Tetragonal Hf5W from first principles

Hf5W was derived from Ta5W (P4/mmm) by replacing Ta by Hf.

How was it computed?
Our DFT code relaxed the cell in r2SCAN, with our DFT code's soft PAW datasets, plane waves to 500 eV, Gaussian smearing of 0.1 eV. A copy was also relaxed with the hybrid HSE06 (our DFT code).

Computing times, on virtual CPUs of a shared AMD EPYC server
Method | k-points | One run
r2SCAN (our DFT code) | 12×12×4 | 74 s on 1 CPU
r2SCAN+SOC (our DFT code) | 12×12×4 | 88 s on 2 CPUs
HSE06 (our DFT code) | 10×10×3 | 34 s on 8 CPUs
HISS (our DFT code) | 10×10×3 | 32 s on 8 CPUs
One run is the wall time to compute the 6-atom cell from scratch, at fixed geometry with those k-points, plus any analysis of its bands, orbitals and charges, which differs between methods.

The plasma energy is the unscreened one, from the bands' slopes on the Fermi surface, which was sampled on a fine grid of its own, and not on the k-mesh. It is not the plasmon's energy, which is shifted by transitions between bands. Among metals that have been measured, Drude fits to optical data mostly come within 10% of such values for simple and noble metals. They are up to about 40% lower for transition metals and their compounds, and lower still for strongly correlated ones. The mean over directions is a root mean square, and can be far from the value in any one direction: here the values in the basal plane and along c differ by a factor of up to 1.8. Spin-orbit coupling can matter with Hf and W: in tests on metals with 5d elements, it lowered the plasma energy by 5% typically and 17% at most. The product ρλ of resistivity and mean free path follows from the Fermi surface alone, which was sampled on a fine grid of its own, and not on the k-mesh. It assumes one mean free path λ for all electrons, and gives neither ρ nor λ by itself. The smaller it is, the less resistivity a thin film's or wire's surfaces add. As a guide to real films it is rough: among metals that have been measured, fits to resistivity against thickness match it for some, and are larger for most, at times tenfold. The mean over directions is a harmonic one, and can be far from the value in any one direction: here the values in the basal plane and along c differ by a factor of up to 3.1. Spin-orbit coupling can matter with Hf and W: in tests on W and Pt, it raised ρλ by 10 to 25%. HSE06 tends to make a metal's bands too wide and its moments too large, so a GGA is often nearer to measurement.

What does the calculation predict?
Method | Formation energy (eV/atom) | Volume per atom (Å³) | Drude plasma energy (mean over directions), in eV | Resistivity times mean free path, ρλ (mean over directions), in 10⁻¹⁶ Ω m²
r2SCAN | 0.140 | 21.15 | 4.84 | 8.39
HSE06 | 0.195 | 21.58 | n/a | n/a

It has no band gap in r2SCAN. It has none in HSE06 or HISS either.

What is known of its stability?
At 0 K, PBEsol in our DFT code finds an imaginary vibration in a supercell of 192 atoms, which may only come from too few k-points, though PBEsol in the program VASP finds no imaginary vibration at the zone centre. In r2SCAN it is unstable against its elements.

Where are the atoms?
data_Hf5W
_symmetry_space_group_name_H-M 'P4/mmm'
_symmetry_Int_Tables_number 123
_cell_length_a 3.31
_cell_length_b 3.31
_cell_length_c 11.578
_cell_angle_alpha 90
_cell_angle_beta 90
_cell_angle_gamma 90
loop_
_atom_site_label
_atom_site_fract_x
_atom_site_fract_y
_atom_site_fract_z
Hf1 0 0 0
Hf2 0 0 0.3621
Hf3 0.5 0.5 0.1798
W1 0.5 0.5 0.5